Relaxed structures: ScInAl

Films of ScInAl with (11-20) faces were cut to different thicknesses. Each has the bulk's composition, and bare surfaces. The in-plane lattice was held at the bulk's, and all atoms relaxed.

ScInAl (P-6m2), relaxed in N12 (VASP):
{"group": "P-6m2", "cell": {"a": 4.635, "c": 3.218}, "sites": [["Al", "1f", "2/3", "1/3", 0.5], ["In", "1d", "1/3", "2/3", 0.5], ["Sc", "1a", 0, 0, 0]]}

ScInAl (P-6m2), relaxed in r2SCAN+D3(BJ) (our DFT code):
{"group": "P-6m2", "cell": {"a": 4.628, "c": 3.228}, "sites": [["Al", "1f", "2/3", "1/3", 0.5], ["In", "1d", "1/3", "2/3", 0.5], ["Sc", "1a", 0, 0, 0]]}

ScInAl (P-6m2), relaxed in LDA (CP2K):
{"group": "P-6m2", "cell": {"a": 4.573, "c": 3.19}, "sites": [["Al", "1f", "2/3", "1/3", 0.5], ["In", "1d", "1/3", "2/3", 0.5], ["Sc", "1a", 0, 0, 0]]}

The (11-20) surface of ScInAl (P-6m2), 7.0 Å film, relaxed in r2SCAN (our DFT code):
9
Lattice="3.2526 0 0 0 8.0589 0 0 0 17.6337" pbc="T T F"
In 1.626 1.403 6.286
Al 1.626 6.609 6.347
Sc 0 4.053 6.584
Sc 0 0.031 8.817
Al 1.626 2.659 8.817
In 1.626 5.417 8.817
Sc 0 4.053 11.049
In 1.626 1.403 11.348
Al 1.626 6.609 11.287

The (11-20) surface of ScInAl (P-6m2), 7.0 Å film, relaxed in PBEsol (our DFT code):
9
Lattice="3.2094 0 0 0 8.0258 0 0 0 17.6337" pbc="T T F"
In 1.605 1.399 6.304
Al 1.605 6.58 6.353
Sc 0 4.032 6.602
Sc 0 0.033 8.817
Al 1.605 2.65 8.817
In 1.605 5.399 8.817
Sc 0 4.032 11.032
In 1.605 1.399 11.33
Al 1.605 6.58 11.28

The (11-20) surface of ScInAl (P-6m2), 7.0 Å film, relaxed in N12 (VASP):
9
Lattice="3.2177 0 0 0 8.0285 0 0 0 17.6337" pbc="T T F"
In 1.609 1.401 6.276
Al 1.609 6.591 6.393
Sc 0 4.049 6.57
Sc 0 0.017 8.817
Al 1.609 2.639 8.817
In 1.609 5.375 8.817
Sc 0 4.049 11.063
Al 1.609 6.591 11.241
In 1.609 1.401 11.357

The (11-20) surface of ScInAl (P-6m2), 7.0 Å film, relaxed in r2SCAN+D3(BJ) (our DFT code):
9
Lattice="3.2276 0 0 0 8.0157 0 0 0 17.6337" pbc="T T F"
In 1.614 1.393 6.288
Al 1.614 6.575 6.35
Sc 0 4.031 6.583
Sc 0 0.032 8.817
Al 1.614 2.643 8.817
In 1.614 5.39 8.817
Sc 0 4.031 11.05
In 1.614 1.393 11.346
Al 1.614 6.575 11.284

The (11-20) surface of ScInAl (P-6m2), 7.0 Å film, relaxed in LDA (CP2K):
9
Lattice="3.1904 0 0 0 7.9208 0 0 0 17.6337" pbc="T T F"
In 1.595 1.381 6.343
Al 1.595 6.492 6.374
Sc 0 3.976 6.637
Sc 0 0.035 8.817
Al 1.595 2.616 8.817
In 1.595 5.335 8.817
Sc 0 3.976 10.997
In 1.595 1.381 11.291
Al 1.595 6.492 11.26

The (11-20) surface of ScInAl (P-6m2), 9.3 Å film, relaxed in r2SCAN (our DFT code):
12
Lattice="3.2526 0 0 0 8.0589 0 0 0 19.9505" pbc="T T F"
In 1.626 1.415 6.216
Al 1.626 6.597 6.386
Sc 0 4.062 6.613
Sc 0 0.014 8.71
Al 1.626 2.671 8.731
In 1.626 5.388 8.88
In 1.626 1.359 11.07
Sc 0 4.043 11.24
Al 1.626 6.7 11.22
Sc 0 0.033 13.337
Al 1.626 2.568 13.565
In 1.626 5.445 13.735

The (11-20) surface of ScInAl (P-6m2), 9.3 Å film, relaxed in PBEsol (our DFT code):
12
Lattice="3.2094 0 0 0 8.0258 0 0 0 19.9505" pbc="T T F"
In 1.605 1.409 6.239
Al 1.605 6.569 6.395
Sc 0 4.04 6.635
Sc 0 0.015 8.723
Al 1.605 2.662 8.738
In 1.605 5.37 8.881
In 1.605 1.357 11.07
Sc 0 4.028 11.228
Al 1.605 6.675 11.213
Sc 0 0.027 13.316
Al 1.605 2.556 13.555
In 1.605 5.422 13.711

The (11-20) surface of ScInAl (P-6m2), 9.3 Å film, relaxed in N12 (VASP):
12
Lattice="3.2177 0 0 0 8.0285 0 0 0 19.9505" pbc="T T F"
In 1.609 1.41 6.206
Al 1.609 6.575 6.43
Sc 0 4.058 6.613
Sc 0 0.009 8.717
Al 1.609 2.658 8.724
In 1.609 5.362 8.894
In 1.609 1.348 11.057
Sc 0 4.023 11.233
Al 1.609 6.672 11.226
Sc 0 0.043 13.338
Al 1.609 2.561 13.521
In 1.609 5.424 13.744

The (11-20) surface of ScInAl (P-6m2), 9.3 Å film, relaxed in r2SCAN+D3(BJ) (our DFT code):
12
Lattice="3.2276 0 0 0 8.0157 0 0 0 19.9505" pbc="T T F"
In 1.614 1.405 6.224
Al 1.614 6.564 6.39
Sc 0 4.04 6.617
Sc 0 0.015 8.719
Al 1.614 2.655 8.735
In 1.614 5.361 8.88
In 1.614 1.353 11.071
Sc 0 4.022 11.231
Al 1.614 6.663 11.215
Sc 0 0.032 13.334
Al 1.614 2.556 13.56
In 1.614 5.413 13.726

The (11-20) surface of ScInAl (P-6m2), 9.3 Å film, relaxed in LDA (CP2K):
12
Lattice="3.1904 0 0 0 7.9208 0 0 0 19.9505" pbc="T T F"
In 1.595 1.391 6.294
Al 1.595 6.479 6.426
Sc 0 3.983 6.68
Sc 0 0.016 8.742
Al 1.595 2.628 8.759
In 1.595 5.304 8.889
In 1.595 1.343 11.061
Sc 0 3.977 11.208
Al 1.595 6.588 11.191
Sc 0 0.023 13.271
Al 1.595 2.519 13.525
In 1.595 5.352 13.656

The (11-20) surface of ScInAl (P-6m2), 11.6 Å film, relaxed in r2SCAN (our DFT code):
15
Lattice="3.2526 0 0 0 8.0589 0 0 0 22.2674" pbc="T T F"
In 1.626 1.385 6.215
Al 1.626 6.59 6.329
Sc 0 4.036 6.6
Al 1.626 2.662 8.733
Sc 0 0.023 8.787
In 1.626 5.398 8.816
In 1.626 1.389 11.134
Sc 0 4.048 11.134
Al 1.626 6.759 11.134
Sc 0 0.023 13.48
Al 1.626 2.662 13.535
In 1.626 5.398 13.452
Sc 0 4.036 15.667
Al 1.626 6.59 15.938
In 1.626 1.385 16.052

The (11-20) surface of ScInAl (P-6m2), 11.6 Å film, relaxed in PBEsol (our DFT code):
15
Lattice="3.2094 0 0 0 8.0258 0 0 0 22.2674" pbc="T T F"
In 1.605 1.377 6.24
Al 1.605 6.559 6.339
Sc 0 4.014 6.622
Al 1.605 2.651 8.741
Sc 0 0.024 8.805
In 1.605 5.379 8.822
In 1.605 1.39 11.134
Sc 0 4.037 11.134
Al 1.605 6.735 11.134
In 1.605 5.379 13.446
Sc 0 0.024 13.462
Al 1.605 2.651 13.527
Sc 0 4.014 15.645
Al 1.605 6.559 15.928
In 1.605 1.377 16.028

The (11-20) surface of ScInAl (P-6m2), 11.6 Å film, relaxed in N12 (VASP):
15
Lattice="3.2177 0 0 0 8.0285 0 0 0 22.2674" pbc="T T F"
In 1.609 1.388 6.206
Al 1.609 6.577 6.394
Sc 0 4.039 6.605
Al 1.609 2.642 8.733
Sc 0 0.016 8.779
In 1.609 5.363 8.838
In 1.609 1.38 11.134
Sc 0 4.022 11.134
Al 1.609 6.732 11.134
In 1.609 5.363 13.429
Sc 0 0.016 13.488
Al 1.609 2.642 13.535
Sc 0 4.039 15.662
Al 1.609 6.577 15.874
In 1.609 1.388 16.061

The (11-20) surface of ScInAl (P-6m2), 11.6 Å film, relaxed in r2SCAN+D3(BJ) (our DFT code):
15
Lattice="3.2276 0 0 0 8.0157 0 0 0 22.2674" pbc="T T F"
In 1.614 1.375 6.226
Al 1.614 6.556 6.337
Sc 0 4.014 6.606
Al 1.614 2.646 8.739
Sc 0 0.024 8.798
In 1.614 5.37 8.82
In 1.614 1.383 11.134
Sc 0 4.028 11.134
Al 1.614 6.721 11.134
In 1.614 5.37 13.447
Sc 0 0.024 13.47
Al 1.614 2.646 13.528
Sc 0 4.014 15.661
Al 1.614 6.556 15.931
In 1.614 1.375 16.041

The (11-20) surface of ScInAl (P-6m2), 11.6 Å film, relaxed in LDA (CP2K):
15
Lattice="3.1904 0 0 0 7.9208 0 0 0 22.2674" pbc="T T F"
In 1.595 1.36 6.316
Al 1.595 6.47 6.39
Sc 0 3.958 6.688
Sc 0 0.025 8.832
Al 1.595 2.618 8.78
In 1.595 5.312 8.851
In 1.595 1.368 11.134
Sc 0 3.986 11.134
Al 1.595 6.645 11.134
Sc 0 0.025 13.435
In 1.595 5.312 13.417
Al 1.595 2.618 13.487
Sc 0 3.958 15.579
Al 1.595 6.47 15.878
In 1.595 1.36 15.951

The (11-20) surface of ScInAl (P-6m2), 13.9 Å film, relaxed in r2SCAN (our DFT code):
18
Lattice="3.2526 0 0 0 8.0589 0 0 0 24.5842" pbc="T T F"
In 1.626 1.375 6.187
Al 1.626 6.577 6.313
Sc 0 4.028 6.591
Al 1.626 2.652 8.705
Sc 0 0.011 8.774
In 1.626 5.389 8.811
In 1.626 1.389 11.091
Al 1.626 6.751 11.128
Sc 0 4.063 11.166
Sc 0 0.034 13.418
Al 1.626 2.721 13.456
In 1.626 5.418 13.493
In 1.626 1.359 15.773
Sc 0 4.041 15.81
Al 1.626 6.682 15.879
Sc 0 8.058 17.994
Al 1.626 2.548 18.271
In 1.626 5.405 18.397

The (11-20) surface of ScInAl (P-6m2), 13.9 Å film, relaxed in PBEsol (our DFT code):
18
Lattice="3.2094 0 0 0 8.0258 0 0 0 24.5842" pbc="T T F"
In 1.605 1.366 6.222
Al 1.605 6.547 6.334
Sc 0 4.006 6.62
Al 1.605 2.641 8.72
Sc 0 0.01 8.795
In 1.605 5.367 8.825
In 1.605 1.388 11.098
Al 1.605 6.727 11.131
Sc 0 4.052 11.172
Sc 0 0.039 13.412
Al 1.605 2.714 13.453
In 1.605 5.401 13.486
In 1.605 1.354 15.76
Sc 0 4.023 15.789
Al 1.605 6.654 15.864
Sc 0 8.019 17.964
Al 1.605 2.534 18.25
In 1.605 5.378 18.363

The (11-20) surface of ScInAl (P-6m2), 13.9 Å film, relaxed in N12 (VASP):
18
Lattice="3.2177 0 0 0 8.0285 0 0 0 24.5842" pbc="T T F"
In 1.609 1.379 6.185
Al 1.609 6.567 6.381
Sc 0 4.034 6.6
Al 1.609 2.637 8.71
Sc 0 0.006 8.769
In 1.609 5.358 8.838
In 1.609 1.375 11.088
Al 1.609 6.717 11.139
Sc 0 4.039 11.169
Sc 0 0.025 13.416
Al 1.609 2.703 13.445
In 1.609 5.389 13.496
In 1.609 1.344 15.747
Sc 0 4.021 15.816
Al 1.609 6.652 15.874
Sc 0 0.02 17.984
Al 1.609 2.553 18.203
In 1.609 5.394 18.399

The (11-20) surface of ScInAl (P-6m2), 13.9 Å film, relaxed in r2SCAN+D3(BJ) (our DFT code):
18
Lattice="3.2276 0 0 0 8.0157 0 0 0 24.5842" pbc="T T F"
In 1.614 1.366 6.209
Al 1.614 6.544 6.331
Sc 0 4.007 6.604
Al 1.614 2.637 8.72
Sc 0 0.012 8.79
In 1.614 5.36 8.824
In 1.614 1.382 11.098
Al 1.614 6.714 11.132
Sc 0 4.042 11.17
Sc 0 0.034 13.414
Al 1.614 2.706 13.452
In 1.614 5.39 13.486
In 1.614 1.352 15.761
Sc 0 4.02 15.795
Al 1.614 6.645 15.864
Sc 0 8.015 17.98
Al 1.614 2.536 18.253
In 1.614 5.373 18.375

The (11-20) surface of ScInAl (P-6m2), 13.9 Å film, relaxed in LDA (CP2K):
18
Lattice="3.1904 0 0 0 7.9208 0 0 0 24.5842" pbc="T T F"
In 1.595 1.35 6.316
Al 1.595 6.461 6.404
Sc 0 3.952 6.7
Sc 0 0.012 8.842
Al 1.595 2.608 8.775
In 1.595 5.3 8.869
In 1.595 1.367 11.116
Al 1.595 6.637 11.148
Sc 0 3.997 11.185
Sc 0 0.037 13.4
Al 1.595 2.676 13.436
In 1.595 5.327 13.468
In 1.595 1.339 15.715
Sc 0 3.972 15.742
Al 1.595 6.569 15.809
Sc 0 7.912 17.884
Al 1.595 2.5 18.18
In 1.595 5.311 18.269
